Trigonal Y4Te2Se from first principles

Y4Te2Se was modelled from Bi4Te2Se (R-3m; itself made from Bi4Te3 by substitution) by replacing Bi by Y.

How was it computed?
We optimised the atoms and lattice with plane-wave PBEsol in VASP, keeping the symmetry. For comparison we relaxed it with the machine-learned potential PET-MAD-S 1.6.

Computing times, on virtual CPUs of a shared server
Method | k-points | One run
PBEsol (VASP) | 8×8×8 | 7.6 min on 1 CPU
r2SCAN (VASP) | 8×8×8 | 7.5 min on 4 CPUs
PET-MAD-S 1.6 | n/a | under 1 s on 1 CPU
One run is the wall time to compute the 7-atom cell from scratch, at fixed geometry with those k-points, plus any analysis of its bands, orbitals and charges, which differs between methods.

The density of states is a broadened average over interpolated bands, and can be 20% or more from the value at the Fermi level itself.

Where are the atoms?
The crystal is trigonal, R-3m (No. 166, hexagonal axes), with a = 4.024 Å, c = 41.589 Å. Its sites are Se 3a (0, 0, 0); Te 6c (0, 0, 0.4192); Y 6c (0, 0, 0.2942), 6c (0, 0, 0.1343).

What is known of its stability?
At 0 K, PET-MAD-S 1.6 finds no imaginary vibration in a supercell of 28 atoms.

What does the calculation predict?
Property | Method and value
Formation energy (eV/atom) | PBEsol gives −1.280, PET-MAD-S 1.6 gives −1.431
Volume per atom (Å³) | PBEsol gives 27.77, PET-MAD-S 1.6 gives 29.24
Bulk modulus (GPa) | PET-MAD-S 1.6 gives 57
Density of states at E_F (states/eV per atom) | PBEsol gives 0.90

It has no band gap in PBEsol, and the states at the Fermi level are mainly Y d.